Relaxed structures: Rb2Sb2STe3

In Rb2Sb2STe3, a fraction x of the Rb atoms was replaced by Cs. Every composition used one cell of 8 atoms with 2 of these sites, and the atoms and the lattice relaxed.

Rb2Sb2STe3 (P1), relaxed in AM05 (VASP):
8
Lattice="6.5782 -0.147 0.3337 -0.9063 7.1079 0.2266 -1.713 -2.6966 6.8952" pbc="T T T"
Rb -0.053 -0.03 0.392
S 3.251 0.4 0.49
Te 4.002 3.185 3.107
Sb 3.681 0.434 3.458
Te 0.961 -0.015 3.951
Rb 0.658 3.526 4.506
Te 4.262 0.66 6.354
Sb 1.578 0.086 7.066

CsRbSb2STe3 (P1), relaxed in PBEsol (our DFT code):
8
Lattice="6.5005 -0.2237 0.3823 -0.9827 6.9868 0.2589 -1.6095 -2.588 6.8799" pbc="T T T"
S 3.088 0.442 0.558
Cs 5.346 6.467 1.057
Te 3.945 3.231 3.171
Sb 3.688 0.462 3.43
Te 0.982 0.001 4.016
Rb 0.599 3.485 4.613
Te 4.409 0.488 6.302
Sb 1.675 0.208 7.051

CsRbSb2STe3 (P1), relaxed in AM05 (VASP):
8
Lattice="6.8827 -0.232 0.4552 -1.0217 7.3184 0.0161 -1.6352 -2.9428 6.8218" pbc="T T T"
S 3.353 0.414 0.485
Cs 6.77 -0.278 0.75
Te 4.267 3.062 3.197
Sb 3.842 0.318 3.438
Te 1.135 -0.081 3.981
Rb 0.775 3.579 4.189
Te 4.511 0.393 6.32
Sb 1.839 -0.145 7.059

Cs2Sb2STe3 (P1), relaxed in PBEsol (our DFT code):
8
Lattice="6.4598 -0.2322 0.3485 -0.9855 7.1766 0.4872 -1.63 -2.4396 6.9469" pbc="T T T"
S 3.065 0.489 0.628
Cs 5.298 6.637 1.325
Te 3.955 3.333 3.14
Sb 3.646 0.591 3.519
Te 0.929 0.146 4.081
Cs 0.647 3.702 4.915
Te 4.305 0.747 6.399
Sb 1.583 0.395 7.137

Cs2Sb2STe3 (P1), relaxed in AM05 (VASP):
8
Lattice="6.8589 -0.3091 0.4363 -1.1095 7.4274 0.3474 -1.6163 -2.629 6.9461" pbc="T T T"
Cs -0.105 -0.003 0.446
S 3.353 0.409 0.616
Te 4.206 3.202 3.185
Sb 3.808 0.47 3.569
Te 1.11 0.03 4.103
Cs 0.711 3.714 4.691
Te 4.456 0.734 6.456
Sb 1.804 0.155 7.223
